Relaxed structures: In5Ga3Te8

Shear strain was applied to In5Ga3Te8 between [100] and [010]. The strain is the decrease of the right angle between them, in hundredths of a radian. Indices refer to the conventional cell of the ordered crystal (C2). Only the atoms relaxed in the strained cells.

In5Ga3Te8 (C2), relaxed in r2SCAN (GPAW):
{"group": "C2", "cell": {"a": 11.984, "b": 7.034, "c": 12.03, "beta": 90.08}, "sites": [["Ga", "2a", 0, 0.5762, 0], ["Ga", "4c", 0.2462, 0.7522, 0.7563], ["In", "2a", 0, 0.1628, 0], ["In", "2b", 0, 0.3402, 0.5], ["In", "2b", 0, 0.8936, 0.5], ["In", "4c", 0.2495, 0.2522, 0.7496], ["Te", "4c", 0.0731, 0.9874, 0.7642], ["Te", "4c", 0.0782, 0.4826, 0.2534], ["Te", "4c", 0.2374, 0.5237, 0.5787], ["Te", "4c", 0.2449, 0.0153, 0.0738]]}

In5Ga3Te8 (C2), relaxed in PBEsol (VASP):
{"group": "C2", "cell": {"a": 11.681, "b": 6.899, "c": 11.714, "beta": 90.02}, "sites": [["Ga", "2a", 0, 0.3877, 0], ["Ga", "4c", 0.2477, 0.2456, 0.2439], ["In", "2a", 0, 0.8133, 0], ["In", "2b", 0, 0.1561, 0.5], ["In", "2b", 0, 0.696, 0.5], ["In", "4c", 0.2485, 0.7459, 0.2524], ["Te", "4c", 0.0658, 0.0126, 0.2372], ["Te", "4c", 0.07, 0.5128, 0.7468], ["Te", "4c", 0.2394, 0.472, 0.4298], ["Te", "4c", 0.2453, 0.9846, 0.9329]]}

In5Ga3Te8 (C2), +0.75% shear strain between [100] and [010], relaxed in r2SCAN (VASP):
16
Lattice="5.9982 -3.5045 0.0053 6.0249 3.5493 0.0053 0.0063 0 12.0688" pbc="T T T"
Ga 6.015 -0.528 0.006
In 6.025 2.392 0.008
Te 9.078 -0.076 0.901
Te 0.884 0.102 2.847
Ga 8.966 -1.746 2.949
In 9.023 1.781 3.031
Te 5.072 0.132 3.064
Te 8.87 -0.135 5.089
In 6.004 -2.733 6.043
In 6.017 1.163 6.035
Te 3.159 -0.157 6.99
Te 6.958 0.155 9.014
Ga 3.042 -1.77 9.129
In 3.028 1.757 9.051
Te 11.144 0.121 9.232
Te 2.944 -0.101 11.179

In5Ga3Te8 (C2), +0.75% shear strain between [100] and [010], relaxed in PBEsol (VASP):
16
Lattice="5.8273 -3.4276 0.0001 5.8532 3.4714 0.0001 -0.0041 0 11.7132" pbc="T T T"
In 5.85 2.183 0.003
Te 8.81 -0.073 0.787
Te 0.767 0.096 2.778
Ga 2.893 1.704 2.856
Te 5.022 0.1 2.965
In 8.755 1.729 2.958
Te 8.636 -0.162 5.034
In 5.831 -2.35 5.86
In 5.844 1.373 5.851
Te 3.041 -0.181 6.679
Te 6.655 0.121 8.748
In 2.946 1.708 8.758
Te 10.908 0.121 8.934
Ga 8.785 1.728 8.856
Te 2.858 -0.095 10.928
Ga 5.836 -0.754 11.712

In5Ga3Te8 (C2), +1.5% shear strain between [100] and [010], relaxed in r2SCAN (VASP):
16
Lattice="5.9849 -3.4821 0.0053 6.0382 3.5717 0.0054 0.0063 0 12.0688" pbc="T T T"
Ga 6.018 -0.503 0.007
In 6.038 2.416 0.01
Te 9.075 -0.041 0.902
Te 0.883 0.113 2.846
Ga 8.952 -1.713 2.948
In 9.034 1.815 3.033
Te 5.071 0.142 3.063
Te 8.87 -0.103 5.089
In 5.996 -2.713 6.048
In 6.02 1.184 6.029
Te 3.159 -0.145 6.989
Te 6.959 0.19 9.014
Ga 3.031 -1.758 9.128
In 3.039 1.768 9.052
Te 11.144 0.154 9.231
Te 2.941 -0.089 11.179

In5Ga3Te8 (C2), +1.5% shear strain between [100] and [010], relaxed in PBEsol (VASP):
16
Lattice="5.8144 -3.4057 0.0001 5.8661 3.4934 0.0001 -0.0041 0 11.7132" pbc="T T T"
In 5.86 2.206 0.009
Te 8.805 -0.041 0.787
Te 0.767 0.105 2.779
Ga 2.894 1.714 2.856
Te 5.022 0.111 2.964
In 8.768 1.761 2.959
Te 8.635 -0.13 5.034
In 5.848 1.397 5.843
In 5.823 -2.328 5.866
Te 3.041 -0.168 6.679
Te 6.656 0.154 8.746
In 2.96 1.719 8.76
Te 10.908 0.156 8.935
Ga 8.785 1.762 8.856
Te 2.853 -0.085 10.929
Ga 5.837 -0.731 11.707

In5Ga3Te8 (C2), +2.25% shear strain between [100] and [010], relaxed in r2SCAN (VASP):
16
Lattice="5.9716 -3.4597 0.0053 6.0515 3.5941 0.0054 0.0063 0 12.0688" pbc="T T T"
Ga 6.02 -0.48 0.007
In 6.051 2.439 0.012
Te 9.07 -0.007 0.901
Te 0.882 0.125 2.845
Ga 8.941 -1.681 2.945
In 9.043 1.847 3.033
Te 5.07 0.151 3.064
Te 8.869 -0.072 5.087
In 6.021 1.206 6.023
In 5.985 -2.692 6.052
Te 3.16 -0.133 6.99
Te 6.962 0.227 9.014
Ga 3.023 -1.745 9.129
In 3.05 1.78 9.053
Te 11.144 0.186 9.231
Te 2.938 -0.077 11.18

In5Ga3Te8 (C2), +2.25% shear strain between [100] and [010], relaxed in PBEsol (VASP):
16
Lattice="5.8014 -3.3838 0.0001 5.879 3.5153 0.0001 -0.0041 0 11.7132" pbc="T T T"
In 5.869 2.227 0.013
Te 8.8 -0.009 0.787
Te 0.767 0.114 2.779
Ga 2.894 1.724 2.855
Te 5.022 0.122 2.963
In 8.781 1.793 2.959
Te 8.636 -0.098 5.033
In 5.853 1.419 5.836
In 5.816 -2.306 5.87
Te 3.041 -0.155 6.679
Te 6.657 0.186 8.745
In 2.974 1.73 8.762
Te 10.907 0.192 8.935
Ga 8.785 1.797 8.855
Te 2.848 -0.074 10.929
Ga 5.837 -0.71 11.705
